In2SSe2 (Cm)

The starting structure is that of In2Se3 (C2/m), with 1/3 of the Se replaced by S in one ordered arrangement.

Method
The geometry is from PBE+D3(BJ) (GPAW, 550 eV cutoff) under symmetry constraints. Single-point runs followed with the hybrid HSE06@PBE (GPAW) and LDA (VASP). Values from the machine-learned potential PET-OMAD-S+D3(BJ) follow a separate relaxation.

Computing times, on virtual CPUs of a shared server
Method | k-points | One run
PBE+D3(BJ) (GPAW) | 6×4×6 | 3.9 min on 4 CPUs
LDA (VASP) | 6×4×6 | not given
HSE06@PBE (GPAW) | 4×2×4 | 7.6 min on 4 CPUs
PET-OMAD-S+D3(BJ) | n/a | under 1 s on 1 CPU
One run is the wall time to compute the 10-atom cell from scratch, at fixed geometry with those k-points, plus any analysis of its bands, orbitals and charges, which differs between methods.

The HSE06@PBE k-mesh misses a band edge, which was reached by a step of 0.08 eV along the PBE+D3(BJ) bands. The formation energy's elemental references include the S8 molecule.

Properties
Band gap (eV): PBE+D3(BJ) gives 0.59, HSE06@PBE gives 1.21, LDA gives 0.44
Formation energy (eV/atom): PBE+D3(BJ) gives −0.547, PET-OMAD-S+D3(BJ) gives −0.533
Volume per atom (Å³): PBE+D3(BJ) gives 24.95, PET-OMAD-S+D3(BJ) gives 23.29
Harmonic-mean electron mass (m_e): PBE+D3(BJ) gives 0.298, LDA gives 0.283

In PBE+D3(BJ) the gap is indirect; the valence edge is mainly Se p and S p; the conduction edge is mainly In s and Se p.

Stability
At 0 K, PET-OMAD-S+D3(BJ) finds a vibration that is very soft or unstable.

Structure
The crystal is monoclinic (Cm). Its primitive cell in extended XYZ format, in Å:
10
Lattice="0 3.8825 0 -2.2424 0 6.5329 9.8973 -1.9413 -0.1736" pbc="T T T"
S 8.892 0 2.695
S 6.605 0 0.022
Se 7.746 1.941 5.99
Se 5.344 1.941 3.147
Se 3.362 1.941 0.084
Se 2.221 0 3.313
In 1.305 1.941 1.756
In 7.422 1.941 1.526
In 0.271 0 5.04
In 6.124 0 4.784